Relaxed structures: CdSe

In CdSe, one Se atom in 18 was replaced by S, As or Bi. All runs used one cell of 36 atoms, in which the atoms and the lattice relaxed.

S substituting for Se in CdSe (P63mc), 1 in 18, relaxed in PBEsol (VASP):
{"group": "R3m", "cell": {"a": 12.893, "c": 21.04}, "sites": [["Cd", "3a", 0, 0, 0.2781], ["Cd", "3a", 0, 0, 0.6108], ["Cd", "3a", 0, 0, 0.9492], ["Cd", "9b", 0.1078, 0.2156, 0.1094], ["Cd", "9b", 0.1107, 0.5553, 0.111], ["Cd", "9b", 0.1108, 0.2217, 0.7785], ["Cd", "18c", 0.0003, 0.3329, 0.2776], ["S", "3a", 0, 0, 0.0701], ["Se", "3a", 0, 0, 0.4031], ["Se", "3a", 0, 0, 0.7362], ["Se", "9b", 0.1103, 0.2206, 0.9041], ["Se", "9b", 0.1107, 0.2214, 0.2351], ["Se", "9b", 0.1109, 0.5554, 0.2363], ["Se", "18c", 0.0013, 0.3345, 0.7365]]}

S substituting for Se in CdSe (P63mc), 1 in 18, relaxed in rSCAN (VASP):
{"group": "R3m", "cell": {"a": 12.992, "c": 21.194}, "sites": [["Cd", "3a", 0, 0, 0.278], ["Cd", "3a", 0, 0, 0.6109], ["Cd", "3a", 0, 0, 0.949], ["Cd", "9b", 0.1078, 0.2156, 0.1093], ["Cd", "9b", 0.1107, 0.5554, 0.111], ["Cd", "9b", 0.1108, 0.2217, 0.7785], ["Cd", "18c", 0.0004, 0.3329, 0.2776], ["S", "3a", 0, 0, 0.0701], ["Se", "3a", 0, 0, 0.4031], ["Se", "3a", 0, 0, 0.7363], ["Se", "9b", 0.1103, 0.2207, 0.9041], ["Se", "9b", 0.1107, 0.2214, 0.2351], ["Se", "9b", 0.1109, 0.5555, 0.2363], ["Se", "18c", 0.0012, 0.3345, 0.7365]]}

As substituting for Se in CdSe (P63mc), 1 in 18, spin-polarized, relaxed in PBEsol (VASP):
{"group": "R3m", "cell": {"a": 12.903, "c": 21.123}, "sites": [["As", "3a", 0, 0, 0.4024], ["Cd", "3a", 0, 0, 0.2809], ["Cd", "3a", 0, 0, 0.6111], ["Cd", "3a", 0, 0, 0.9441], ["Cd", "9b", 0.1079, 0.2159, 0.4447], ["Cd", "9b", 0.11, 0.555, 0.7763], ["Cd", "9b", 0.1111, 0.5555, 0.4451], ["Cd", "18c", 0.0007, 0.3354, 0.9448], ["Se", "3a", 0, 0, 0.0691], ["Se", "3a", 0, 0, 0.7366], ["Se", "9b", 0.1102, 0.5551, 0.237], ["Se", "9b", 0.1103, 0.5552, 0.5701], ["Se", "9b", 0.1106, 0.2213, 0.2346], ["Se", "18c", 0.0016, 0.3338, 0.4031]]}

As substituting for Se in CdSe (P63mc), 1 in 18, spin-polarized, relaxed in rSCAN (VASP):
{"group": "R3m", "cell": {"a": 12.99, "c": 21.33}, "sites": [["As", "3a", 0, 0, 0.402], ["Cd", "3a", 0, 0, 0.281], ["Cd", "3a", 0, 0, 0.6114], ["Cd", "3a", 0, 0, 0.944], ["Cd", "9b", 0.1081, 0.2162, 0.4454], ["Cd", "9b", 0.1103, 0.5551, 0.7764], ["Cd", "9b", 0.111, 0.5555, 0.4451], ["Cd", "18c", 0.001, 0.3356, 0.9448], ["Se", "3a", 0, 0, 0.0687], ["Se", "3a", 0, 0, 0.7366], ["Se", "9b", 0.1101, 0.5551, 0.2373], ["Se", "9b", 0.1103, 0.5552, 0.5698], ["Se", "9b", 0.1107, 0.2214, 0.2344], ["Se", "18c", 0.0014, 0.3335, 0.4029]]}

Bi substituting for Se in CdSe (P63mc), 1 in 18, spin-polarized, relaxed in PBEsol (VASP):
{"group": "R3m", "cell": {"a": 12.939, "c": 21.35}, "sites": [["Bi", "3a", 0, 0, 0.3983], ["Cd", "3a", 0, 0, 0.2677], ["Cd", "3a", 0, 0, 0.6126], ["Cd", "3a", 0, 0, 0.9443], ["Cd", "9b", 0.103, 0.5515, 0.1181], ["Cd", "9b", 0.1093, 0.5546, 0.7746], ["Cd", "9b", 0.1107, 0.5553, 0.4451], ["Cd", "18c", 0.0033, 0.3366, 0.9452], ["Se", "3a", 0, 0, 0.0683], ["Se", "3a", 0, 0, 0.7374], ["Se", "9b", 0.1077, 0.5539, 0.8981], ["Se", "9b", 0.1088, 0.5544, 0.241], ["Se", "9b", 0.1106, 0.5553, 0.5695], ["Se", "18c", 0.0019, 0.3346, 0.4026]]}

Bi substituting for Se in CdSe (P63mc), 1 in 18, spin-polarized, relaxed in rSCAN (VASP):
{"group": "R3m", "cell": {"a": 13.044, "c": 21.506}, "sites": [["Bi", "3a", 0, 0, 0.0651], ["Cd", "3a", 0, 0, 0.2793], ["Cd", "3a", 0, 0, 0.6109], ["Cd", "3a", 0, 0, 0.9344], ["Cd", "9b", 0.1019, 0.5509, 0.7848], ["Cd", "9b", 0.1094, 0.5547, 0.4413], ["Cd", "9b", 0.1108, 0.5554, 0.1118], ["Cd", "18c", 0.0001, 0.3301, 0.9452], ["Se", "3a", 0, 0, 0.4041], ["Se", "3a", 0, 0, 0.735], ["Se", "9b", 0.1076, 0.5538, 0.5648], ["Se", "9b", 0.1089, 0.5544, 0.9076], ["Se", "9b", 0.1105, 0.5553, 0.2363], ["Se", "18c", 0.0018, 0.3348, 0.0692]]}
